InSnGaF6 (P3)

The starting structure is a calculated one from the Alexandria database (agm005071051).

How was it computed?
We optimised the atoms and lattice with plane-wave rVV10 in our DFT code, keeping the symmetry. We then ran the hybrid HSE06 (our DFT code) and TASK (VASP) on the result.

Computing times, on virtual CPUs of a shared AMD EPYC server
Method | k-points | One run
rVV10 (our DFT code) | 6×6×6 | 35 s on 1 CPU
r2SCAN+rVV10 (our DFT code) | 6×6×6 | 30 s on 1 CPU
TASK (VASP) | 6×6×6 | not given
HSE06 (our DFT code) | 6×6×6 | 75 s on 4 CPUs
HSE06+BSE (VASP) | 7×7×7 | not given
One run is the wall time to compute the 9-atom cell from scratch, at fixed geometry with those k-points, plus any analysis of its bands, orbitals and charges, which differs between methods. The time of a method with +BSE in its name includes its semilocal bands and screening, but not the run whose gap it borrows.

TASK is a meta-GGA for band gaps, whose exchange depends strongly on the kinetic energy density, with LDA correlation. The geometry comes from the rVV10 functional, which tends to make lattice constants too large, by up to about 3%.

Where are the atoms?
{"space_group": "P3 (No. 143)", "abc_angstrom": [5.795, 5.795, 5.025], "angles": [90, 90, 120], "sites": [["F", "3d", 0.0065, 0.4682, 0.2457], ["F", "3d", 0.2333, 0.353, 0.6644], ["Ga", "1b", 0.3333, 0.6667, 0.4564], ["In", "1a", 0, 0, 0.0363], ["Sn", "1c", 0.6667, 0.3333, 0.5522]]}

What does the calculation predict?
Property | rVV10 | HSE06 | TASK
Band gap (eV) | 2.92 | 3.93 | 4.64
Formation energy (eV/atom) | −2.401 | n/a | n/a
Volume per atom (Å³) | 16.23 | n/a | n/a
Bulk modulus (GPa) | 22 | n/a | n/a
Harmonic-mean electron mass (m_e) | 0.633 | 0.620 | 0.786
Harmonic-mean hole mass (m_e) | 2.05 | 2.31 | 2.55

In rVV10 the gap is indirect; the valence edge is mainly In s and F p; the conduction edge is mainly Sn p and In p. Local-orbital LDA in the program SIESTA disagrees on the volume per atom, giving 14.07 Å³. The hybrid ωB97X in the program VASP has no result, as it failed a test of convergence. Excitons were added by the Bethe-Salpeter equation (HSE06+BSE, in VASP), on PBEsol bands moved rigidly to the gap of HSE06. In tests, such excitons' binding energies lay up to 35% above those of published calculations. The ions are held still. In a polar crystal their screening weakens the real binding, at times severalfold if it is well under 1 eV. The equation's k-mesh and limited bands can put its refractive index 5% off, or 10% near the absorption edge. HSE06's gap is often 1 to 3 eV too narrow in a wide-gap crystal, and about 1 eV in a thin film, which puts the excitons too low by as much, and an index up to 15% too high. In HSE06+BSE, the lowest direct exciton's binding energy is 0.57 eV, the lowest bright exciton's energy is 3.45 eV and the mean refractive index at 589 nm is 2.07. The binding energy counts from the smallest direct gap, and that exciton is bright.

What is known of its stability?
At 0 K, rVV10 finds no imaginary vibration at the zone centre. r2SCAN+rVV10 in our DFT code relaxes the crystal into a higher symmetry, or very nearly so.